Relaxed structures: Ag2CdSnS3Se

In Ag2CdSnS3Se, one Ag atom in 8 was replaced by Zn or Hg. All runs used one cell of 32 atoms, in which the atoms and the lattice relaxed.

Ag2CdSnS3Se (Cm), relaxed in BEEF-vdW (VASP):
{"group": "Cm", "cell": {"a": 8.403, "b": 8.296, "c": 7.433, "beta": 124.11}, "sites": [["Ag", "4b", 0.4984, 0.2672, 0], ["Cd", "2a", 0.0076, 0.5, 0.5172], ["S", "2a", 0.1324, 0, 0.2805], ["S", "4b", 0.1275, 0.2376, 0.7539], ["Se", "2a", 0.1402, 0.5, 0.2583], ["Sn", "2a", 0.0113, 0, 0.514]]}

Ag2CdSnS3Se (Cm), relaxed in r2SCAN+D3(BJ)-ATM (our DFT code):
{"group": "Cm", "cell": {"a": 8.224, "b": 8.106, "c": 7.263, "beta": 124.23}, "sites": [["Ag", "4b", 0.4974, 0.2696, 0.9991], ["Cd", "2a", 0.0098, 0.5, 0.518], ["S", "2a", 0.1343, 0, 0.2805], ["S", "4b", 0.1281, 0.2387, 0.7565], ["Se", "2a", 0.138, 0.5, 0.255], ["Sn", "2a", 0.0103, 0, 0.5132]]}

Ag2CdSnS3Se (Cm), relaxed in LDA (CP2K):
{"group": "Cm", "cell": {"a": 8.157, "b": 8.04, "c": 7.109, "beta": 124.72}, "sites": [["Ag", "4b", 0.4973, 0.2669, 0.9993], ["Cd", "2a", 0.0095, 0.5, 0.5172], ["S", "2a", 0.131, 0, 0.2722], ["S", "4b", 0.1314, 0.2396, 0.7635], ["Se", "2a", 0.1344, 0.5, 0.2494], ["Sn", "2a", 0.0112, 0, 0.5136]]}

Zn substituting for Ag in Ag2CdSnS3Se (Cm), 1 in 8, relaxed in r2SCAN (our DFT code):
32
Lattice="8.2958 0.011 -0.0155 -4.1167 8.2179 5.938 -4.1384 -8.222 5.9288" pbc="T T T"
Se 4.224 -0.004 1.388
S -0.048 0.006 1.559
Sn 2.105 -4.054 2.976
Sn -2.002 -0.056 2.992
Cd 2.057 0 3.003
Sn 2.07 4.096 3.119
Cd -2.04 4.073 3.154
S 2.059 -2.091 4.45
S -2.076 -2.018 4.432
S -2.065 -6.181 4.476
S 2.1 -5.999 4.48
S -2.055 1.878 4.472
S 2.054 2.071 4.489
S 1.978 6.103 4.631
S -1.908 6.231 4.635
Ag -4.129 -6.218 5.941
Ag 0.006 -5.854 5.912
Ag -0.017 -2.243 5.903
Ag 4.138 -1.864 5.868
Ag 4.142 1.787 5.87
Ag 4.182 6.255 5.902
Ag -0.002 2.076 6
Zn 0.038 6.125 5.983
Se -4.042 4.028 7.358
S -0.01 4.227 7.377
Se -4.074 -4.053 7.472
Se 0.102 -0.082 7.537
S -4.118 -0.039 7.624
S -0.038 -4.055 7.683
Cd 2.11 4.113 8.878
Sn -6.098 0.014 9.036
Cd -2.037 0.043 9.103

Zn substituting for Ag in Ag2CdSnS3Se (Cm), 1 in 8, relaxed in PBEsol (our DFT code):
32
Lattice="8.2416 0.0063 -0.0117 -4.0918 8.1682 5.833 -4.1042 -8.1638 5.8185" pbc="T T T"
Se 4.179 0 1.358
S -0.013 0.01 1.507
Cd -2.053 -4.072 2.924
Sn 2.09 -4.027 2.942
Sn -1.977 -0.046 2.95
Cd 2.049 -0.006 2.969
Cd -2.029 4.051 3.084
Sn 2.075 4.061 3.05
S -2.054 -6.12 4.425
S 2.085 -5.987 4.43
S 2.05 -2.068 4.424
S -2.052 -2.012 4.405
S -2.039 1.902 4.434
S 2.049 2.043 4.45
S 1.982 6.081 4.56
S -1.926 6.175 4.561
Ag 4.135 -6.182 5.806
Ag 0.003 -5.873 5.793
Ag -0.012 -2.202 5.813
Ag 4.122 -1.882 5.767
Ag 4.122 1.807 5.771
Ag 4.145 6.221 5.807
Ag 0 2.102 5.877
Zn 0.029 6.085 5.87
Se -4.028 4.015 7.213
S 0.001 4.189 7.247
Se -4.05 -4.041 7.298
Se 0.081 -0.055 7.351
S -4.077 -0.037 7.431
S -0.002 -4.049 7.479
Sn -6.061 0.027 8.856
Cd -2.032 0.043 8.919

Zn substituting for Ag in Ag2CdSnS3Se (Cm), 1 in 8, relaxed in BEEF-vdW (VASP):
32
Lattice="8.4423 0.0137 -0.0129 -4.1848 8.3648 6.0559 -4.2119 -8.3708 6.0453" pbc="T T T"
Se 4.299 -0.01 1.424
S -0.061 0.011 1.6
Sn 2.145 -4.126 3.036
Sn -2.038 -0.059 3.057
Cd 2.083 -0.005 3.062
Cd -2.083 4.138 3.211
Sn 2.113 4.167 3.18
S 2.102 -2.134 4.531
S -2.106 -2.046 4.517
S -2.095 -6.302 4.555
S 2.138 -6.105 4.559
S -2.091 1.903 4.555
S 2.102 2.115 4.564
S 2.017 6.205 4.714
S -1.938 6.354 4.717
Ag 0.015 -5.982 6.039
Ag -0.005 -2.255 6.029
Ag 4.215 -1.921 5.995
Ag 4.219 1.84 6.001
Ag -4.202 -6.327 6.052
Ag 0.012 2.115 6.112
Zn 0.048 6.234 6.095
Ag -4.181 6.355 6.051
Se -4.111 4.106 7.513
S -0.008 4.31 7.525
Se -4.144 -4.136 7.628
Se 0.115 -0.071 7.701
S -0.046 -4.126 7.832
S -4.209 -0.041 7.777
Cd 2.148 4.194 9.056
Sn -6.2 0.015 9.221
Cd -2.084 0.045 9.278

Zn substituting for Ag in Ag2CdSnS3Se (Cm), 1 in 8, relaxed in r2SCAN+D3(BJ)-ATM (our DFT code):
32
Lattice="8.261 0.0097 -0.0139 -4.0996 8.1791 5.9083 -4.1186 -8.1835 5.9013" pbc="T T T"
Se 4.209 0.011 1.373
S -0.04 0.004 1.545
Sn 2.097 -4.035 2.963
Sn -1.99 -0.055 2.973
Cd 2.057 0.006 2.984
Cd -2.023 4.057 3.147
Sn 2.056 4.08 3.108
S 2.045 -2.078 4.43
S -2.071 -2.015 4.405
S -2.055 -6.149 4.458
S 2.097 -5.966 4.468
S -2.047 1.87 4.454
S 2.03 2.061 4.476
S 1.969 6.076 4.619
S -1.901 6.196 4.622
Ag 4.117 -1.837 5.831
Ag 4.112 1.745 5.825
Ag -4.104 -6.184 5.921
Ag 0.004 -5.803 5.881
Ag -0.028 -2.252 5.869
Ag 4.164 6.215 5.876
Ag -0.016 2.062 5.988
Zn 0.034 6.1 5.959
Se -4.015 3.989 7.31
S -0.01 4.206 7.345
Se -4.055 -4.02 7.429
Se 0.1 -0.096 7.492
S -4.081 -0.041 7.593
S -0.032 -4.032 7.659
Cd 2.111 4.086 8.827
Sn -6.069 0.01 8.989
Cd -2.012 0.043 9.068

Zn substituting for Ag in Ag2CdSnS3Se (Cm), 1 in 8, relaxed in HSE06 (our DFT code):
32
Lattice="8.3366 0.0135 -0.0078 -4.1289 8.221 5.9629 -4.1556 -8.2299 5.9568" pbc="T T T"
Se 4.249 -0.03 1.429
S -0.059 0.016 1.584
Sn 2.104 -4.057 2.983
Cd 6.237 -4.105 2.984
Sn -2.013 -0.058 3.011
Cd 2.049 -0.004 3.016
Sn 2.081 4.095 3.114
Cd -2.085 4.07 3.165
S -2.054 -6.203 4.491
S 2.122 -5.995 4.478
S 2.101 -2.11 4.456
S -2.06 -2.009 4.452
S -2.059 1.875 4.483
S 2.098 2.094 4.487
S 2 6.082 4.618
S -1.911 6.244 4.634
Ag 0.02 -2.186 5.942
Ag 4.189 -1.914 5.914
Ag 4.187 1.847 5.934
Ag 4.21 6.268 5.937
Ag -4.14 -6.211 5.953
Ag 0.031 -5.922 5.96
Ag 0.025 2.071 6.002
Zn 0.05 6.11 6.003
Se -4.076 4.061 7.428
S -0.011 4.219 7.443
Se -4.101 -4.075 7.544
Se 0.115 -0.061 7.605
S -0.055 -4.059 7.72
S -4.162 -0.042 7.658
Sn -6.125 0.01 9.078
Cd -2.072 0.044 9.116

Zn substituting for Ag in Ag2CdSnS3Se (Cm), 1 in 8, relaxed in LDA (CP2K):
32
Lattice="8.1646 0.0057 -0.0125 -4.0548 8.1213 5.7798 -4.066 -8.1155 5.7643" pbc="T T T"
Se 4.158 0.006 1.335
S -0.022 0.008 1.486
Cd -2.02 -4.048 2.89
Sn 2.075 -4.002 2.918
Sn -1.953 -0.047 2.929
Cd 2.047 -0.004 2.931
Sn 2.06 4.037 3.023
Cd -1.993 4.028 3.054
S -2.045 -6.093 4.388
S 2.06 -5.942 4.389
S 2.02 -2.063 4.383
S -2.044 -1.994 4.37
S -2.029 1.882 4.398
S 2.019 2.04 4.412
S 1.963 6.038 4.521
S -1.917 6.15 4.523
Ag -0.005 -5.844 5.742
Ag 4.068 -1.871 5.72
Ag 4.071 1.793 5.719
Ag 4.086 -6.14 5.764
Ag -0.024 -2.186 5.761
Ag -0.011 2.093 5.827
Zn 0.025 6.054 5.815
Ag 4.101 6.175 5.767
Se -3.974 3.983 7.138
Se -3.998 -4.012 7.22
S -0.007 4.168 7.171
Se 0.1 -0.056 7.269
S -0.005 -4.026 7.402
S -4.047 -0.035 7.362
Sn -6.002 0.03 8.78
Cd -1.992 0.042 8.833

Hg substituting for Ag in Ag2CdSnS3Se (Cm), 1 in 8, relaxed in r2SCAN (our DFT code):
32
Lattice="8.3187 0.0069 -0.0136 -4.1307 8.2308 6.0215 -4.1444 -8.2333 6.0155" pbc="T T T"
Se 4.216 0.127 1.563
S -0.049 0.001 1.656
Cd -2.052 -4.126 3.095
Sn 2.105 -4.106 3.09
Sn -2.006 -0.014 3.112
Cd 2.032 0 3.142
Cd -2.056 4.068 3.115
Sn 2.126 4.085 3.085
S 2.101 -6.085 4.544
S 2.092 -2.13 4.543
S -2.084 -2 4.534
S 2.131 6.11 4.539
S -2.058 1.955 4.564
S 2.094 2.131 4.56
Ag -0.012 -5.924 5.93
Ag 4.161 -6.287 6.02
Ag -0.006 -2.249 5.979
Ag 4.162 -1.9 5.998
Ag 4.171 1.888 5.997
Ag 0.018 2.121 6.025
Ag -4.125 6.298 6.043
Hg 0.053 6.148 6.086
Se -4.052 4.092 7.539
Se -4.061 -4.103 7.559
Se 0.101 -0.054 7.555
S -0.012 4.09 7.648
S -0.015 -4.114 7.696
S -4.169 -0.012 7.694
Sn -6.162 0.016 9.094
Cd -2.045 0.041 9.123
S -6.201 -1.99 10.564
S -6.227 1.977 10.558

Hg substituting for Ag in Ag2CdSnS3Se (Cm), 1 in 8, relaxed in PBEsol (our DFT code):
32
Lattice="8.2707 0.0062 -0.0103 -4.1054 8.1786 5.8974 -4.1176 -8.1827 5.8947" pbc="T T T"
Se 4.185 0.134 1.512
S -0.023 0.004 1.585
Cd -2.037 -4.097 3.045
Sn 2.096 -4.079 3.035
Cd -2.05 4.041 3.047
Sn 2.121 4.053 3.018
Sn -1.982 -0.016 3.054
Cd 2.025 -0.002 3.08
S -2.087 -6.195 4.488
S 2.089 -6.066 4.49
S 2.081 -2.099 4.495
S -2.067 -2.004 4.489
S -2.05 1.963 4.506
S 2.083 2.097 4.508
S 2.131 6.088 4.473
S -2.064 6.186 4.48
Ag -0.011 -5.912 5.804
Ag 4.133 -6.242 5.898
Ag -0.001 -2.215 5.862
Ag 4.141 -1.903 5.876
Ag 4.147 1.887 5.873
Ag 0.014 2.108 5.888
Ag -4.106 6.249 5.924
Hg 0.042 6.102 5.956
Se -4.052 -4.079 7.374
Se 0.089 -0.046 7.37
Se -4.041 4.062 7.359
S 0.009 -4.092 7.495
S -4.122 -0.013 7.494
S 0.012 4.047 7.471
Sn -6.118 0.022 8.907
Cd -2.035 0.039 8.934

Hg substituting for Ag in Ag2CdSnS3Se (Cm), 1 in 8, relaxed in BEEF-vdW (VASP):
32
Lattice="8.4617 0.0064 -0.0099 -4.1995 8.3752 6.1498 -4.2122 -8.3772 6.1435" pbc="T T T"
Se 4.293 0.13 1.611
S -0.059 0.004 1.7
Cd -2.093 -4.197 3.158
Sn 2.144 -4.177 3.16
Sn -2.035 -0.015 3.184
Cd 2.059 -0.004 3.211
Cd -2.098 4.135 3.177
Sn 2.167 4.154 3.15
S 2.141 -6.183 4.633
S 2.133 -2.177 4.634
S -2.11 -2.029 4.624
S 2.14 2.174 4.647
S 2.176 6.207 4.624
S -2.092 1.982 4.652
Ag -0.006 -6.043 6.06
Ag 0.004 -2.268 6.123
Ag 4.243 -1.947 6.134
Ag 4.249 1.935 6.139
Ag 0.029 2.151 6.143
Ag -4.223 -6.396 6.163
Hg 0.059 6.261 6.22
Ag -4.192 6.406 6.182
Se -4.124 -4.178 7.728
Se 0.109 -0.045 7.728
Se -4.116 4.168 7.71
S -0.02 4.153 7.823
S -0.021 -4.191 7.862
S -4.25 -0.013 7.862
Sn -6.262 0.018 9.29
Cd -2.086 0.044 9.314
S -6.308 -2.016 10.775
S -6.325 2.005 10.773

Hg substituting for Ag in Ag2CdSnS3Se (Cm), 1 in 8, relaxed in r2SCAN+D3(BJ)-ATM (our DFT code):
32
Lattice="8.2804 0.0083 -0.0151 -4.1114 8.1895 5.9988 -4.1279 -8.1912 5.9897" pbc="T T T"
Se 4.194 0.141 1.55
S -0.045 -0.001 1.65
Cd -2.039 -4.107 3.078
Sn 2.095 -4.085 3.076
Sn -1.999 -0.013 3.098
Cd 2.028 0.002 3.131
Cd -2.037 4.048 3.106
Sn 2.117 4.066 3.074
S 2.087 -6.056 4.53
S 2.077 -2.117 4.529
S -2.082 -1.993 4.517
S 2.08 2.12 4.548
S 2.122 6.083 4.526
S -2.05 1.947 4.551
Ag -0.022 -5.877 5.895
Ag -0.015 -2.251 5.948
Ag 4.135 -6.257 5.998
Ag 4.137 -1.88 5.97
Ag 4.149 1.874 5.97
Ag 0.015 2.111 6.004
Ag -4.105 6.269 6.018
Hg 0.054 6.123 6.067
Se -4.043 -4.079 7.519
Se 0.099 -0.062 7.514
Se -4.033 4.069 7.501
S -0.008 4.07 7.615
S -0.011 -4.093 7.668
S -4.146 -0.012 7.665
Sn -6.136 0.015 9.055
Cd -2.028 0.042 9.086
S -6.174 -1.981 10.525
S -6.208 1.968 10.518

Hg substituting for Ag in Ag2CdSnS3Se (Cm), 1 in 8, relaxed in LDA (CP2K):
32
Lattice="8.2045 0.0074 -0.0094 -4.0707 8.1234 5.8373 -4.0853 -8.1283 5.8339" pbc="T T T"
Se 4.167 0.147 1.484
S -0.031 0.007 1.567
Cd -2.009 -4.068 3.007
Sn 2.084 -4.05 3.005
Sn -1.965 -0.02 3.022
Cd 2.029 -0.005 3.039
Cd -2.011 4.013 3.014
Sn 2.11 4.026 2.992
S -2.085 -6.164 4.448
S 2.065 -6.017 4.45
S 2.123 6.04 4.433
S -2.053 6.153 4.441
S 2.055 -2.092 4.458
S -2.057 -1.981 4.451
S -2.038 1.934 4.465
S 2.061 2.09 4.466
Ag -0.025 -5.868 5.737
Ag 4.085 -6.194 5.846
Ag -0.012 -2.203 5.81
Ag 4.096 -1.89 5.818
Ag 4.106 1.877 5.815
Ag 0.007 2.097 5.83
Hg 0.042 6.064 5.897
Ag -4.075 6.201 5.878
Se -4.001 -4.048 7.289
Se 0.104 -0.047 7.283
Se -3.995 4.029 7.275
S 0.006 -4.067 7.418
S -4.097 -0.012 7.413
S 0.012 4.018 7.388
Sn -6.067 0.02 8.817
Cd -2.003 0.038 8.837
